Relaxed structures from a DFT study of interstitial Pt in Si (Fd-3m)

They can include metastable forms and reference structures, such as a clean host or a free molecule. Learned potentials proposed many of the starting structures, and made any amorphous part.

A periodic cell (PtSi54, charge +4), relaxed in r2SCAN:
55
Lattice="8.1665 -8.1665 0 8.1665 0 8.1665 0 -8.1665 8.1665" pbc="T T T"
Si 7.456 -6.135 2.03
Si 4.755 -3.409 2.045
Si 2.032 -0.709 2.029
Si 8.873 -10.201 3.417
Si 6.133 -7.459 3.42
Si 3.409 -4.759 3.404
Si 7.534 -8.802 4.747
Si 4.753 -6.118 4.764
Si 10.228 -6.115 4.766
Si 2.048 -3.415 4.761
Si 7.461 -3.405 4.754
Si 4.762 -0.709 4.754
Si 8.836 -12.909 6.104
Si 11.561 -10.212 6.098
Si 6.214 -10.125 6.134
Si 3.418 -7.483 6.116
Si 8.877 -7.471 6.136
Si 6.133 -4.782 6.097
Si 4.8 -3.381 7.423
Si 7.487 -11.589 7.506
Si 4.743 -8.846 7.502
Si 10.262 -8.827 7.481
Si 1.943 -6.199 7.481
Si 7.523 -6.083 7.476
Si 12.94 -6.128 7.516
Si 10.203 -3.39 7.515
Si 7.458 -0.7 7.477
Si 11.6 -12.958 8.657
Si 8.868 -10.152 8.805
Si 14.275 -10.223 8.845
Si 6.201 -7.476 8.799
Si 8.799 -15.699 8.868
Si 6.115 -12.92 8.853
Si 3.411 -10.216 8.851
Si 11.571 -7.463 8.862
Si 8.874 -4.763 8.86
Si 10.035 -11.627 10.218
Si 7.483 -8.859 10.241
Si 12.99 -8.784 10.187
Si 4.7 -6.296 10.189
Si 10.223 -6.113 10.228
Si 7.551 -3.348 10.181
Pt 12.236 -12.244 10.889
Si 8.848 -7.475 11.539
Si 11.515 -15.719 11.593
Si 8.78 -12.992 11.601
Si 14.45 -12.879 11.559
Si 6.111 -10.224 11.553
Si 11.639 -10.031 11.599
Si 10.131 -8.858 12.98
Si 7.461 -6.184 12.972
Si 12.918 -11.559 13.123
Si 14.239 -15.678 14.298
Si 8.813 -10.253 14.304
Si 11.536 -12.958 14.356

A periodic cell (PtSi54, charge +2), relaxed in r2SCAN:
55
Lattice="8.1665 -8.1665 0 8.1665 0 8.1665 0 -8.1665 8.1665" pbc="T T T"
Si 7.465 -6.123 2.039
Si 4.758 -3.408 2.041
Si 2.044 -0.702 2.043
Si 8.866 -10.214 3.409
Si 6.119 -7.468 3.406
Si 3.406 -4.761 3.408
Si 7.521 -8.812 4.733
Si 10.245 -6.087 4.723
Si 4.752 -6.123 4.769
Si 2.044 -3.417 4.769
Si 7.46 -3.401 4.757
Si 4.768 -0.71 4.756
Si 8.864 -12.928 6.147
Si 6.168 -10.167 6.08
Si 11.564 -10.208 6.104
Si 3.408 -7.469 6.148
Si 8.883 -7.45 6.085
Si 6.125 -4.767 6.104
Si 7.533 -6.086 7.45
Si 4.779 -3.388 7.443
Si 7.467 -11.575 7.468
Si 4.757 -8.867 7.468
Si 10.248 -8.801 7.451
Si 1.999 -6.166 7.537
Si 12.935 -6.129 7.51
Si 10.207 -3.402 7.509
Si 7.45 -0.717 7.527
Si 11.576 -12.928 8.721
Si 8.833 -10.154 8.732
Si 6.18 -7.5 8.731
Si 6.12 -12.92 8.847
Si 3.412 -10.213 8.846
Si 8.811 -15.691 8.881
Si 14.255 -10.247 8.887
Si 11.564 -7.46 8.858
Si 8.873 -4.769 8.858
Si 10.043 -11.474 10.241
Si 7.492 -8.841 10.207
Si 12.935 -8.804 10.202
Si 4.855 -6.29 10.239
Si 10.208 -6.126 10.236
Si 7.531 -3.401 10.205
Pt 12.243 -12.257 10.892
Si 14.453 -13.023 11.54
Si 6.125 -10.211 11.545
Si 11.477 -10.046 11.54
Si 11.565 -15.699 11.577
Si 8.8 -12.933 11.573
Si 8.84 -7.495 11.575
Si 10.154 -8.836 13.049
Si 7.497 -6.18 13.045
Si 12.928 -11.575 13.06
Si 14.251 -15.7 14.328
Si 11.554 -12.948 14.336
Si 8.801 -10.249 14.33

A periodic cell (PtSi54, charge +2, net moment 2 μB), relaxed in r2SCAN:
55
Lattice="8.1665 -8.1665 0 8.1665 0 8.1665 0 -8.1665 8.1665" pbc="T T T"
Si 7.464 -6.131 2.033
Si 4.76 -3.405 2.042
Si 2.037 -0.705 2.035
Si 8.868 -10.206 3.414
Si 6.128 -7.464 3.413
Si 3.406 -4.763 3.406
Si 7.536 -8.798 4.743
Si 10.251 -6.083 4.732
Si 4.76 -0.706 4.749
Si 4.748 -6.129 4.766
Si 2.039 -3.42 4.765
Si 7.462 -3.407 4.751
Si 8.829 -12.933 6.116
Si 11.564 -10.214 6.104
Si 6.218 -10.12 6.149
Si 3.4 -7.504 6.118
Si 8.895 -7.442 6.106
Si 6.121 -4.771 6.104
Si 4.766 -3.404 7.441
Si 7.502 -11.569 7.498
Si 4.765 -8.833 7.496
Si 10.255 -8.809 7.459
Si 1.948 -6.214 7.465
Si 7.529 -6.082 7.457
Si 12.936 -6.121 7.51
Si 10.211 -3.398 7.509
Si 7.437 -0.727 7.506
Si 11.535 -12.975 8.681
Si 3.417 -10.206 8.848
Si 8.868 -10.138 8.797
Si 6.201 -7.466 8.796
Si 8.796 -15.705 8.87
Si 6.127 -12.915 8.85
Si 14.248 -10.252 8.879
Si 11.573 -7.464 8.864
Si 8.87 -4.762 8.863
Si 10.062 -11.602 10.161
Si 7.491 -8.845 10.214
Si 12.954 -8.803 10.206
Si 4.728 -6.272 10.152
Si 10.211 -6.124 10.229
Si 7.532 -3.382 10.205
Pt 12.244 -12.255 10.895
Si 11.546 -15.7 11.574
Si 8.798 -12.954 11.574
Si 14.435 -12.899 11.62
Si 6.122 -10.212 11.551
Si 11.606 -10.064 11.628
Si 8.842 -7.49 11.566
Si 10.133 -8.87 12.983
Si 7.463 -6.197 12.982
Si 12.965 -11.527 13.101
Si 14.244 -15.692 14.32
Si 11.566 -12.933 14.339
Si 8.804 -10.253 14.323

A periodic cell (PtSi54), relaxed in r2SCAN with forces of up to 0.26 eV/Å left:
55
Lattice="8.1665 -8.1665 0 8.1665 0 8.1665 0 -8.1665 8.1665" pbc="T T T"
Si 4.76 -3.41 2.041
Si 1.984 -0.712 1.971
Si 7.49 -6.136 2.058
Si 8.852 -10.206 3.409
Si 6.135 -7.503 3.425
Si 3.41 -4.775 3.412
Si 7.497 -8.861 4.785
Si 10.14 -6.176 4.789
Si 4.774 -6.134 4.77
Si 2.047 -3.411 4.757
Si 7.485 -3.427 4.767
Si 4.743 -0.745 4.755
Si 8.877 -12.933 6.148
Si 11.568 -10.241 6.148
Si 3.425 -7.5 6.14
Si 6.135 -4.787 6.146
Si 6.166 -10.217 6.174
Si 8.854 -7.534 6.175
Si 7.437 -0.63 7.436
Si 7.512 -11.592 7.516
Si 4.788 -8.856 7.5
Si 10.227 -8.88 7.52
Si 7.495 -6.154 7.499
Si 2.067 -6.131 7.487
Si 12.911 -6.11 7.541
Si 4.766 -3.425 7.491
Si 10.15 -3.343 7.49
Si 8.818 -15.639 8.818
Si 3.406 -10.214 8.84
Si 14.284 -10.181 8.817
Si 8.854 -4.768 8.835
Si 11.592 -12.955 8.859
Si 6.137 -12.94 8.88
Si 8.882 -10.251 8.891
Si 6.169 -7.532 8.873
Si 11.574 -7.501 8.879
Si 4.805 -6.157 10.149
Si 7.531 -3.34 10.135
Si 10.248 -11.607 10.247
Si 7.519 -8.883 10.236
Si 12.939 -8.854 10.219
Si 10.212 -6.121 10.206
Si 11.497 -15.808 11.543
Si 14.451 -12.856 11.527
Si 8.85 -12.954 11.592
Si 6.131 -10.239 11.58
Si 11.593 -10.21 11.592
Si 8.874 -7.495 11.577
Pt 12.517 -13.867 12.491
Si 12.985 -11.503 12.948
Si 10.229 -8.849 12.931
Si 7.549 -6.101 12.914
Si 14.235 -15.592 14.236
Si 8.808 -10.172 14.27
Si 11.518 -12.895 14.433

A periodic cell (PtSi54, charge -2), relaxed in r2SCAN with forces of up to 0.14 eV/Å left:
55
Lattice="8.1665 -8.1665 0 8.1665 0 8.1665 0 -8.1665 8.1665" pbc="T T T"
Si 7.491 -6.124 2.017
Si 4.765 -3.401 2.015
Si 2.012 -0.706 2.004
Si 8.844 -10.209 3.414
Si 6.13 -7.49 3.39
Si 3.401 -4.764 3.388
Si 4.766 -6.126 4.746
Si 7.493 -8.851 4.767
Si 10.209 -6.105 4.768
Si 2.038 -3.399 4.762
Si 7.496 -3.401 4.755
Si 4.784 -0.697 4.757
Si 8.851 -12.945 6.124
Si 6.112 -10.205 6.126
Si 11.584 -10.215 6.121
Si 3.403 -7.488 6.127
Si 8.851 -7.473 6.122
Si 6.13 -4.765 6.128
Si 12.926 -6.119 7.432
Si 7.479 -11.577 7.474
Si 4.769 -8.846 7.488
Si 10.223 -8.839 7.47
Si 2.045 -6.123 7.486
Si 7.49 -6.132 7.486
Si 4.762 -3.405 7.487
Si 10.135 -3.325 7.539
Si 7.536 -0.733 7.519
Si 8.85 -15.657 8.846
Si 6.107 -12.953 8.83
Si 8.855 -10.21 8.836
Si 11.591 -7.465 8.83
Si 11.579 -12.942 8.855
Si 3.399 -10.198 8.854
Si 14.292 -10.213 8.852
Si 6.123 -7.484 8.855
Si 8.836 -4.763 8.856
Si 10.211 -11.566 10.205
Si 7.496 -8.856 10.204
Si 12.929 -8.849 10.185
Si 4.764 -6.135 10.204
Si 10.208 -6.127 10.18
Si 7.499 -3.383 10.184
Si 11.51 -15.724 11.544
Si 8.851 -12.94 11.572
Si 14.345 -12.886 11.553
Si 6.125 -10.221 11.57
Si 11.578 -10.204 11.575
Si 8.858 -7.483 11.569
Si 12.907 -11.56 12.942
Si 10.209 -8.852 12.92
Si 7.502 -6.148 12.929
Pt 12.881 -14.266 12.965
Si 8.843 -10.2 14.304
Si 14.35 -15.719 14.352
Si 11.477 -12.845 14.389

A periodic cell (PtSi54, charge -1, net moment 1 μB), relaxed in r2SCAN with forces of up to 0.13 eV/Å left:
55
Lattice="8.1665 -8.1665 0 8.1665 0 8.1665 0 -8.1665 8.1665" pbc="T T T"
Si 7.492 -6.138 2.048
Si 4.76 -3.41 2.034
Si 1.989 -0.707 1.976
Si 8.852 -10.207 3.41
Si 6.137 -7.504 3.422
Si 3.411 -4.776 3.41
Si 4.753 -0.743 4.748
Si 7.5 -8.864 4.787
Si 10.139 -6.17 4.786
Si 4.775 -6.135 4.767
Si 2.046 -3.408 4.759
Si 7.491 -3.422 4.767
Si 8.874 -12.939 6.146
Si 11.576 -10.236 6.146
Si 3.421 -7.5 6.142
Si 6.137 -4.783 6.147
Si 6.158 -10.218 6.174
Si 8.854 -7.526 6.175
Si 7.447 -0.639 7.425
Si 7.511 -11.593 7.515
Si 4.786 -8.856 7.501
Si 10.23 -8.876 7.516
Si 7.495 -6.151 7.502
Si 2.062 -6.13 7.488
Si 12.919 -6.119 7.519
Si 4.767 -3.42 7.49
Si 10.148 -3.34 7.49
Si 8.819 -15.649 8.817
Si 3.402 -10.214 8.845
Si 14.291 -10.18 8.816
Si 8.853 -4.765 8.842
Si 11.596 -12.958 8.854
Si 6.131 -12.95 8.875
Si 8.881 -10.246 8.895
Si 6.155 -7.519 8.878
Si 11.584 -7.495 8.875
Si 7.521 -3.345 10.142
Si 10.247 -11.608 10.247
Si 7.515 -8.878 10.234
Si 12.941 -8.857 10.211
Si 4.795 -6.146 10.155
Si 10.213 -6.122 10.197
Si 14.446 -12.864 11.541
Si 11.502 -15.802 11.554
Si 8.844 -12.956 11.595
Si 6.133 -10.244 11.582
Si 11.593 -10.205 11.595
Si 8.88 -7.495 11.58
Pt 12.512 -13.866 12.508
Si 12.975 -11.503 12.946
Si 10.226 -8.853 12.931
Si 7.549 -6.113 12.911
Si 14.234 -15.594 14.229
Si 8.816 -10.177 14.286
Si 11.52 -12.9 14.441

A periodic cell (PtSi54, charge +1, net moment 1 μB), relaxed in r2SCAN with forces of up to 0.15 eV/Å left:
55
Lattice="8.1665 -8.1665 0 8.1665 0 8.1665 0 -8.1665 8.1665" pbc="T T T"
Si 4.767 -3.416 2.049
Si 1.997 -0.696 2.013
Si 7.48 -6.142 2.052
Si 8.853 -10.215 3.416
Si 6.133 -7.496 3.427
Si 3.412 -4.773 3.414
Si 7.496 -8.857 4.781
Si 4.772 -6.134 4.772
Si 10.089 -6.13 4.821
Si 2.052 -3.413 4.765
Si 7.485 -3.424 4.778
Si 4.777 -0.744 4.777
Si 8.873 -12.941 6.132
Si 11.578 -10.238 6.139
Si 3.422 -7.496 6.135
Si 6.134 -4.788 6.139
Si 6.184 -10.22 6.175
Si 8.853 -7.543 6.177
Si 7.517 -11.605 7.518
Si 4.777 -8.859 7.497
Si 10.239 -8.879 7.517
Si 2.053 -6.135 7.479
Si 7.5 -6.14 7.5
Si 12.942 -6.135 7.537
Si 4.776 -3.416 7.484
Si 10.156 -3.353 7.519
Si 7.479 -0.673 7.477
Si 8.838 -15.644 8.835
Si 11.574 -12.939 8.82
Si 14.28 -10.194 8.837
Si 6.188 -7.548 8.849
Si 6.135 -12.945 8.872
Si 3.416 -10.212 8.855
Si 8.874 -10.238 8.875
Si 11.58 -7.496 8.87
Si 8.849 -4.774 8.86
Si 4.79 -6.155 10.081
Si 10.232 -11.598 10.231
Si 7.517 -8.882 10.244
Si 12.943 -8.838 10.219
Si 10.222 -6.127 10.216
Si 7.504 -3.356 10.175
Si 11.587 -15.809 11.522
Si 14.443 -12.943 11.516
Si 8.827 -12.945 11.568
Si 6.138 -10.246 11.579
Si 11.577 -10.188 11.563
Si 8.88 -7.499 11.575
Pt 12.34 -13.697 12.347
Si 10.226 -8.846 12.941
Si 7.542 -6.137 12.938
Si 12.933 -11.446 12.982
Si 14.286 -15.648 14.279
Si 8.837 -10.198 14.276
Si 11.546 -12.902 14.454

A periodic cell (PtSi54, charge +3, net moment 1 μB), relaxed in r2SCAN:
55
Lattice="8.1665 -8.1665 0 8.1665 0 8.1665 0 -8.1665 8.1665" pbc="T T T"
Si 7.463 -6.127 2.037
Si 4.758 -3.408 2.043
Si 2.038 -0.706 2.036
Si 8.869 -10.209 3.411
Si 6.127 -7.462 3.412
Si 3.407 -4.76 3.404
Si 7.529 -8.806 4.741
Si 10.244 -6.094 4.742
Si 4.75 -6.123 4.765
Si 2.045 -3.417 4.765
Si 7.459 -3.402 4.756
Si 4.765 -0.71 4.756
Si 8.847 -12.92 6.122
Si 11.562 -10.212 6.1
Si 6.197 -10.147 6.11
Si 3.411 -7.481 6.127
Si 8.887 -7.455 6.103
Si 6.126 -4.775 6.098
Si 4.783 -3.392 7.435
Si 7.483 -11.581 7.491
Si 4.753 -8.855 7.486
Si 10.257 -8.81 7.463
Si 1.967 -6.187 7.502
Si 7.532 -6.082 7.457
Si 12.937 -6.125 7.514
Si 10.207 -3.395 7.515
Si 7.448 -0.715 7.511
Si 11.586 -12.957 8.689
Si 6.12 -12.919 8.85
Si 3.414 -10.213 8.849
Si 8.858 -10.149 8.768
Si 6.199 -7.488 8.761
Si 8.803 -15.696 8.873
Si 14.256 -10.243 8.871
Si 11.568 -7.46 8.86
Si 8.873 -4.767 8.858
Si 10.047 -11.546 10.234
Si 7.489 -8.849 10.221
Si 12.959 -8.794 10.199
Si 4.774 -6.291 10.204
Si 10.213 -6.121 10.233
Si 7.539 -3.378 10.195
Pt 12.244 -12.249 10.889
Si 14.447 -12.955 11.548
Si 6.119 -10.215 11.548
Si 11.542 -15.709 11.581
Si 8.792 -12.958 11.587
Si 11.562 -10.042 11.579
Si 8.84 -7.485 11.558
Si 10.131 -8.848 13.017
Si 7.473 -6.186 13.011
Si 12.918 -11.55 13.09
Si 14.243 -15.692 14.319
Si 11.55 -12.945 14.345
Si 8.802 -10.254 14.322

A periodic cell (PtSi54, charge +2), relaxed in r2SCAN with forces of up to 0.20 eV/Å left:
55
Lattice="8.1665 -8.1665 0 8.1665 0 8.1665 0 -8.1665 8.1665" pbc="T T T"
Si 7.481 -6.136 2.147
Si 2.066 -0.731 2.147
Si 4.713 -3.375 2.151
Si 8.817 -10.246 3.429
Si 6.112 -7.504 3.424
Si 3.368 -4.794 3.432
Si 10.195 -6.124 4.741
Si 7.489 -3.414 4.742
Si 7.494 -8.842 4.773
Si 4.775 -6.121 4.772
Si 2.013 -3.432 4.798
Si 4.726 -0.714 4.799
Si 6.123 -10.177 6.114
Si 11.541 -10.235 6.147
Si 3.437 -7.49 6.113
Si 8.849 -7.474 6.116
Si 6.14 -4.763 6.114
Si 8.815 -12.963 6.16
Si 7.488 -11.511 7.469
Si 4.772 -8.842 7.496
Si 10.197 -8.838 7.479
Si 2.102 -6.126 7.467
Si 7.487 -6.125 7.475
Si 12.785 -6.031 7.526
Si 4.772 -3.416 7.476
Si 10.216 -3.395 7.479
Si 7.57 -0.826 7.516
Pt 6.891 -14.889 8.086
Si 9.028 -15.752 8.802
Si 11.592 -12.931 8.839
Si 6.029 -12.75 8.808
Si 3.404 -10.21 8.836
Si 8.848 -10.186 8.842
Si 14.289 -10.246 8.847
Si 6.133 -7.48 8.841
Si 11.531 -7.485 8.85
Si 8.85 -4.763 8.818
Si 10.238 -11.542 10.17
Si 7.48 -8.839 10.203
Si 12.954 -8.824 10.17
Si 4.773 -6.131 10.2
Si 10.191 -6.114 10.196
Si 7.496 -3.42 10.191
Si 8.881 -12.898 11.516
Si 14.291 -12.92 11.536
Si 11.596 -10.182 11.529
Si 8.855 -7.486 11.538
Si 11.59 -15.64 11.579
Si 6.138 -10.186 11.584
Si 12.964 -11.531 12.892
Si 10.248 -8.814 12.891
Si 7.508 -6.101 12.869
Si 14.304 -15.644 14.145
Si 11.562 -12.885 14.187
Si 8.897 -10.215 14.188

A periodic cell (PtSi54, charge +1, net moment 1 μB), relaxed in r2SCAN with forces of up to 0.16 eV/Å left:
55
Lattice="8.1665 -8.1665 0 8.1665 0 8.1665 0 -8.1665 8.1665" pbc="T T T"
Si 7.54 -6.032 2.035
Si 4.755 -3.38 2.014
Si 2.029 -0.665 2.023
Si 8.839 -10.256 3.306
Si 6.162 -7.436 3.254
Si 3.338 -4.752 3.304
Si 7.613 -8.879 4.716
Si 10.218 -6.103 4.742
Si 4.705 -5.973 4.733
Si 2.034 -3.394 4.735
Si 7.48 -3.357 4.745
Si 4.764 -0.653 4.741
Pt 5.415 -8.174 5.412
Si 8.852 -12.902 6.116
Si 6.161 -10.332 6.129
Si 11.564 -10.187 6.083
Si 8.871 -7.469 6.093
Si 3.252 -7.403 6.128
Si 6.116 -4.704 6.102
Si 7.432 -6.151 7.42
Si 10.168 -3.419 7.442
Si 7.546 -11.545 7.546
Si 10.225 -8.822 7.451
Si 12.944 -6.094 7.467
Si 4.763 -3.356 7.454
Si 7.487 -0.637 7.473
Si 4.716 -8.86 7.593
Si 2.034 -6.038 7.559
Si 8.842 -15.62 8.849
Si 6.127 -12.899 8.838
Si 3.333 -10.246 8.829
Si 14.292 -10.182 8.808
Si 11.569 -7.46 8.805
Si 8.796 -4.79 8.783
Si 11.606 -12.861 8.867
Si 8.889 -10.147 8.864
Si 6.11 -7.472 8.857
Si 12.932 -8.815 10.149
Si 10.159 -6.141 10.147
Si 7.446 -3.427 10.147
Si 10.257 -11.495 10.23
Si 7.477 -8.824 10.201
Si 4.757 -6.109 10.206
Si 6.108 -10.185 11.546
Si 11.56 -15.643 11.55
Si 8.885 -12.86 11.579
Si 14.288 -12.934 11.558
Si 11.62 -10.13 11.594
Si 8.82 -7.467 11.557
Si 12.938 -11.579 12.913
Si 10.168 -8.818 12.915
Si 7.487 -6.101 12.929
Si 14.287 -15.63 14.277
Si 11.57 -12.921 14.271
Si 8.827 -10.18 14.281

A periodic cell (PtSi54, charge +1, net moment 1 μB), relaxed in r2SCAN with forces of up to 0.16 eV/Å left:
55
Lattice="8.1665 -8.1665 0 8.1665 0 8.1665 0 -8.1665 8.1665" pbc="T T T"
Pt 8.071 -9.414 1.449
Si 7.512 -6.066 2.038
Si 4.786 -3.38 2.031
Si 2.162 -0.659 2.084
Si 6.176 -7.518 3.347
Si 3.444 -4.786 3.357
Si 8.895 -10.242 3.541
Si 4.813 -6.155 4.707
Si 7.493 -3.378 4.741
Si 7.503 -8.845 4.8
Si 10.197 -6.086 4.79
Si 2.12 -3.465 4.77
Si 4.769 -0.66 4.761
Si 8.854 -12.925 6.11
Si 6.133 -10.199 6.136
Si 11.581 -10.198 6.107
Si 3.442 -7.492 6.077
Si 8.855 -7.477 6.135
Si 6.153 -4.783 6.073
Si 2.119 -6.099 7.42
Si 4.764 -3.457 7.418
Si 7.475 -0.632 7.354
Si 7.506 -11.559 7.478
Si 10.215 -8.85 7.476
Si 4.783 -8.83 7.476
Si 7.486 -6.127 7.473
Si 12.912 -6.085 7.507
Si 10.182 -3.355 7.509
Si 8.884 -15.493 8.784
Si 6.138 -12.901 8.839
Si 11.583 -12.919 8.836
Si 3.436 -10.183 8.837
Si 8.853 -10.198 8.843
Si 14.152 -10.211 8.773
Si 6.127 -7.47 8.846
Si 11.552 -7.474 8.835
Si 8.839 -4.777 8.828
Si 10.219 -11.558 10.19
Si 7.491 -8.831 10.194
Si 12.89 -8.845 10.196
Si 4.769 -6.11 10.207
Si 10.202 -6.122 10.196
Si 7.48 -3.504 10.239
Si 11.577 -15.586 11.606
Si 8.863 -12.896 11.571
Si 14.245 -12.915 11.603
Si 6.13 -10.179 11.56
Si 11.559 -10.202 11.565
Si 8.838 -7.469 11.559
Si 10.21 -8.83 12.903
Si 7.484 -6.106 12.923
Si 12.911 -11.539 12.956
Si 8.851 -10.185 14.248
Si 14.244 -15.583 14.279
Si 11.544 -12.887 14.322

A periodic cell (PtSi54), relaxed in r2SCAN with forces of up to 0.18 eV/Å left:
55
Lattice="8.1665 -8.1665 0 8.1665 0 8.1665 0 -8.1665 8.1665" pbc="T T T"
Si 7.523 -6.119 2.018
Si 4.796 -3.391 2.01
Si 2.08 -0.684 2.035
Si 8.921 -10.205 3.43
Si 6.175 -7.483 3.39
Si 3.458 -4.754 3.392
Si 7.537 -8.845 4.748
Si 4.811 -6.117 4.734
Si 7.519 -3.408 4.737
Si 10.244 -6.134 4.753
Si 2.103 -3.413 4.77
Si 4.808 -0.7 4.773
Si 8.884 -12.924 6.128
Si 6.157 -10.203 6.089
Si 3.405 -7.462 6.071
Si 8.918 -7.522 6.119
Si 6.175 -4.774 6.096
Si 11.635 -10.237 6.15
Si 4.742 -8.864 7.39
Si 7.554 -6.144 7.381
Si 10.278 -3.328 7.385
Si 7.51 -11.561 7.461
Si 10.268 -8.867 7.488
Si 2.07 -6.121 7.471
Si 12.967 -6.107 7.457
Si 4.835 -3.433 7.501
Si 7.523 -0.668 7.47
Si 8.888 -15.654 8.843
Si 6.158 -12.923 8.832
Si 11.587 -12.938 8.842
Si 3.436 -10.193 8.822
Si 8.875 -10.216 8.832
Si 14.342 -10.186 8.84
Si 6.071 -7.618 8.805
Si 11.624 -7.477 8.828
Si 9.036 -4.68 8.775
Pt 7.04 -5.611 9.676
Si 10.23 -11.572 10.184
Si 7.493 -8.884 10.178
Si 12.979 -8.83 10.181
Si 4.702 -6.169 10.203
Si 10.293 -6.093 10.166
Si 7.579 -3.302 10.19
Si 11.566 -10.162 11.521
Si 8.83 -7.423 11.495
Si 11.595 -15.689 11.597
Si 8.885 -12.938 11.56
Si 6.154 -10.221 11.565
Si 14.274 -12.894 11.68
Si 12.91 -11.504 12.899
Si 10.196 -8.789 12.856
Si 7.503 -6.103 12.955
Si 8.866 -10.166 14.235
Si 14.327 -15.652 14.293
Si 11.61 -12.918 14.254

A periodic cell (PtSi54), relaxed in r2SCAN with forces of up to 0.10 eV/Å left:
55
Lattice="8.1665 -8.1665 0 8.1665 0 8.1665 0 -8.1665 8.1665" pbc="T T T"
Si 4.754 -3.404 2.03
Si 7.452 -6.107 2.081
Si 2.027 -0.682 2.058
Si 8.784 -10.146 3.425
Si 3.377 -4.732 3.392
Si 6.075 -7.433 3.466
Si 2.006 -3.342 4.663
Si 4.833 -0.652 4.678
Si 7.444 -8.803 4.801
Si 4.715 -6.068 4.825
Si 10.22 -6.123 4.756
Si 7.497 -3.396 4.765
Si 8.704 -13.023 6.096
Si 6.109 -10.221 6.131
Si 11.664 -10.06 6.094
Si 3.384 -7.511 6.145
Si 8.86 -7.469 6.134
Si 6.153 -4.737 6.149
Pt 10.814 -12.175 6.858
Si 7.45 -11.6 7.469
Si 4.755 -8.864 7.481
Si 10.243 -8.808 7.472
Si 1.97 -6.246 7.512
Si 7.505 -6.111 7.482
Si 12.937 -6.127 7.47
Si 10.208 -3.399 7.482
Si 4.883 -3.329 7.513
Si 7.48 -0.671 7.495
Si 8.912 -10.271 8.784
Si 6.172 -7.531 8.813
Si 8.79 -15.666 8.919
Si 6.108 -12.934 8.857
Si 3.388 -10.204 8.859
Si 14.304 -10.148 8.916
Si 11.576 -7.463 8.859
Si 8.847 -4.746 8.858
Si 11.614 -12.978 8.964
Si 7.547 -8.902 10.143
Si 10.232 -11.592 10.237
Si 12.915 -8.808 10.248
Si 4.828 -6.189 10.19
Si 10.215 -6.107 10.199
Si 7.488 -3.386 10.221
Si 14.286 -12.935 11.55
Si 6.165 -10.225 11.527
Si 8.87 -7.522 11.526
Si 11.575 -15.646 11.552
Si 8.849 -12.925 11.589
Si 11.567 -10.209 11.586
Si 7.465 -6.187 12.843
Si 12.93 -11.581 12.92
Si 10.208 -8.854 12.93
Si 14.301 -15.654 14.281
Si 11.57 -12.929 14.296
Si 8.843 -10.199 14.307
